Relaxed structures: Mn2HgCd

In Mn2HgCd, every Mn atom was replaced by Ti, Fe or Co. Each began in the structure of Mn2HgCd, and the atoms and the lattice relaxed within its symmetry.

Ti2HgCd (Fm-3m), held on the lattice of Mn2HgCd, relaxed in PBE (VASP):
{"group": "Fm-3m", "cell": {"a": 6.586}, "sites": [["Cd", "4b", 0, 0, 0.5], ["Hg", "4a", 0, 0, 0], ["Ti", "8c", 0.25, 0.25, 0.25]]}
